Relaxed structures: Pb3ZnSTe3

In Pb3ZnSTe3, a fraction x of the Te atoms was replaced by Se. Every composition used one cell of 8 atoms with 3 of these sites, and the atoms and the lattice relaxed.

Pb3ZnSTe3 (Amm2), relaxed in LDA (GPAW):
{"group": "Amm2", "cell": {"a": 4.351, "b": 11.646, "c": 9.384}, "sites": [["Pb", "2a", 0, 0, 0.2613], ["Pb", "4e", 0.5, 0.2301, 0.5023], ["S", "2b", 0.5, 0, 0.4396], ["Te", "2b", 0.5, 0, 0.9931], ["Te", "4d", 0, 0.2146, 0.7331], ["Zn", "2a", 0, 0, 0.8351]]}

Pb3ZnSTe3 (Amm2), relaxed in r2SCAN+rVV10+SOC (our DFT code):
{"group": "Amm2", "cell": {"a": 4.404, "b": 11.839, "c": 9.69}, "sites": [["Pb", "2a", 0, 0, 0.263], ["Pb", "4e", 0.5, 0.229, 0.5075], ["S", "2b", 0.5, 0, 0.4373], ["Te", "2b", 0.5, 0, 0.9912], ["Te", "4d", 0, 0.2127, 0.7291], ["Zn", "2a", 0, 0, 0.8352]]}

Pb3ZnSTe3 (Amm2), relaxed in MS1 (VASP):
{"group": "Amm2", "cell": {"a": 4.427, "b": 11.845, "c": 9.755}, "sites": [["Pb", "2a", 0, 0, 0.2588], ["Pb", "4e", 0.5, 0.2289, 0.5098], ["S", "2b", 0.5, 0, 0.4327], ["Te", "2b", 0.5, 0, 0.9902], ["Te", "4d", 0, 0.2135, 0.7322], ["Zn", "2a", 0, 0, 0.8344]]}

Pb3ZnSTe3 (Amm2), relaxed in HSE03 (VASP):
{"group": "Amm2", "cell": {"a": 4.438, "b": 11.871, "c": 9.857}, "sites": [["Pb", "2a", 0, 0, 0.2596], ["Pb", "4e", 0.5, 0.2269, 0.509], ["S", "2b", 0.5, 0, 0.4301], ["Te", "2b", 0.5, 0, 0.9932], ["Te", "4d", 0, 0.2127, 0.7304], ["Zn", "2a", 0, 0, 0.8382]]}

Pb3ZnSTe2Se (Pm), relaxed in HSE06 (our DFT code):
{"group": "Pm", "cell": {"a": 7.569, "b": 4.38, "c": 7.743, "beta": 101.7}, "sites": [["Pb", "1a", 0.2422, 0, 0.275], ["Pb", "1b", 0.3097, 0.5, 0.7512], ["Pb", "1b", 0.7325, 0.5, 0.2691], ["S", "1b", 0.4336, 0.5, 0.4355], ["Se", "1a", 0.5267, 0, 0.9333], ["Te", "1a", 0.9402, 0, 0.5134], ["Te", "1b", 0.9939, 0.5, 0.9831], ["Zn", "1a", 0.8213, 0, 0.8394]]}

Pb3ZnSTe2Se (Pm), relaxed in LDA (GPAW):
{"group": "Pm", "cell": {"a": 7.283, "b": 4.306, "c": 7.462, "beta": 104.33}, "sites": [["Pb", "1a", 0.2561, 0, 0.2711], ["Pb", "1b", 0.2904, 0.5, 0.7451], ["Pb", "1b", 0.7287, 0.5, 0.257], ["S", "1b", 0.4521, 0.5, 0.4508], ["Se", "1a", 0.5214, 0, 0.9459], ["Te", "1a", 0.9495, 0, 0.5166], ["Te", "1b", 0.9901, 0.5, 0.9819], ["Zn", "1a", 0.8117, 0, 0.8316]]}

Pb3ZnSTe2Se (Pm), relaxed in r2SCAN+rVV10+SOC (our DFT code):
{"group": "Pm", "cell": {"a": 7.427, "b": 4.353, "c": 7.689, "beta": 103.43}, "sites": [["Pb", "1a", 0.2514, 0, 0.2792], ["Pb", "1b", 0.2986, 0.5, 0.7492], ["Pb", "1b", 0.7307, 0.5, 0.2614], ["S", "1b", 0.4481, 0.5, 0.4488], ["Se", "1a", 0.5223, 0, 0.9351], ["Te", "1a", 0.9426, 0, 0.5124], ["Te", "1b", 0.9916, 0.5, 0.9807], ["Zn", "1a", 0.8147, 0, 0.8333]]}

Pb3ZnSTe2Se (Pm), relaxed in HSE03 (VASP):
{"group": "Pm", "cell": {"a": 7.567, "b": 4.38, "c": 7.745, "beta": 101.79}, "sites": [["Pb", "1a", 0.2424, 0, 0.2749], ["Pb", "1b", 0.3086, 0.5, 0.7506], ["Pb", "1b", 0.7321, 0.5, 0.2683], ["S", "1b", 0.4343, 0.5, 0.4359], ["Se", "1a", 0.5265, 0, 0.9339], ["Te", "1a", 0.9406, 0, 0.5137], ["Te", "1b", 0.9945, 0.5, 0.9835], ["Zn", "1a", 0.821, 0, 0.8392]]}

Pb3ZnSTeSe2 (Amm2), unstable to distortion according to a learned potential, relaxed in HSE06 (our DFT code):
{"group": "Amm2", "cell": {"a": 4.342, "b": 11.631, "c": 9.58}, "sites": [["Pb", "2a", 0, 0, 0.2534], ["Pb", "4e", 0.5, 0.2267, 0.5279], ["S", "2b", 0.5, 0, 0.4309], ["Se", "4d", 0, 0.2091, 0.731], ["Te", "2b", 0.5, 0, 0.9804], ["Zn", "2a", 0, 0, 0.8176]]}

Pb3ZnSTeSe2 (Amm2), unstable to distortion according to a learned potential, relaxed in LDA (GPAW) (doubtful: it relaxed to a cell whose proportions differ from the given one's by over 8%):
{"group": "Amm2", "cell": {"a": 4.26, "b": 11.596, "c": 8.642}, "sites": [["Pb", "2a", 0, 0, 0.2661], ["Pb", "4e", 0.5, 0.235, 0.5089], ["S", "2b", 0.5, 0, 0.4678], ["Se", "4d", 0, 0.2181, 0.737], ["Te", "2b", 0.5, 0, 0.9748], ["Zn", "2a", 0, 0, 0.7995]]}

Pb3ZnSTeSe2 (Amm2), unstable to distortion according to a learned potential, relaxed in r2SCAN+rVV10+SOC (our DFT code):
{"group": "Amm2", "cell": {"a": 4.312, "b": 11.739, "c": 9.037}, "sites": [["Pb", "2a", 0, 0, 0.2644], ["Pb", "4e", 0.5, 0.233, 0.5167], ["S", "2b", 0.5, 0, 0.4563], ["Se", "4d", 0, 0.2132, 0.732], ["Te", "2b", 0.5, 0, 0.9765], ["Zn", "2a", 0, 0, 0.8052]]}

Pb3ZnSTeSe2 (Amm2), unstable to distortion according to a learned potential, relaxed in MS1 (VASP):
{"group": "Amm2", "cell": {"a": 4.334, "b": 11.619, "c": 9.556}, "sites": [["Pb", "2a", 0, 0, 0.2514], ["Pb", "4e", 0.5, 0.2279, 0.5284], ["S", "2b", 0.5, 0, 0.4317], ["Se", "4d", 0, 0.2086, 0.7324], ["Te", "2b", 0.5, 0, 0.9795], ["Zn", "2a", 0, 0, 0.816]]}

Pb3ZnSSe3 (Amm2), relaxed in LDA (GPAW):
{"group": "Amm2", "cell": {"a": 4.155, "b": 11.287, "c": 8.784}, "sites": [["Pb", "2a", 0, 0, 0.2518], ["Pb", "4e", 0.5, 0.2386, 0.5085], ["S", "2b", 0.5, 0, 0.4519], ["Se", "2b", 0.5, 0, 0.974], ["Se", "4d", 0, 0.2154, 0.7414], ["Zn", "2a", 0, 0, 0.8226]]}

Pb3ZnSSe3 (Amm2), relaxed in r2SCAN+rVV10+SOC (our DFT code):
{"group": "Amm2", "cell": {"a": 4.195, "b": 11.448, "c": 9.073}, "sites": [["Pb", "2a", 0, 0, 0.2534], ["Pb", "4e", 0.5, 0.2376, 0.5145], ["S", "2b", 0.5, 0, 0.4481], ["Se", "2b", 0.5, 0, 0.9725], ["Se", "4d", 0, 0.2134, 0.7368], ["Zn", "2a", 0, 0, 0.8235]]}

Pb3ZnSSe3 (Amm2), relaxed in MS1 (VASP):
{"group": "Amm2", "cell": {"a": 4.223, "b": 11.429, "c": 9.339}, "sites": [["Pb", "2a", 0, 0, 0.2475], ["Pb", "4e", 0.5, 0.2348, 0.5199], ["S", "2b", 0.5, 0, 0.4361], ["Se", "2b", 0.5, 0, 0.975], ["Se", "4d", 0, 0.2117, 0.7369], ["Zn", "2a", 0, 0, 0.8279]]}

Pb3ZnSSe3 (Amm2), relaxed in HSE03 (VASP):
{"group": "Amm2", "cell": {"a": 4.236, "b": 11.462, "c": 9.282}, "sites": [["Pb", "2a", 0, 0, 0.2487], ["Pb", "4e", 0.5, 0.2346, 0.5174], ["S", "2b", 0.5, 0, 0.4372], ["Se", "2b", 0.5, 0, 0.9766], ["Se", "4d", 0, 0.2126, 0.737], ["Zn", "2a", 0, 0, 0.8288]]}
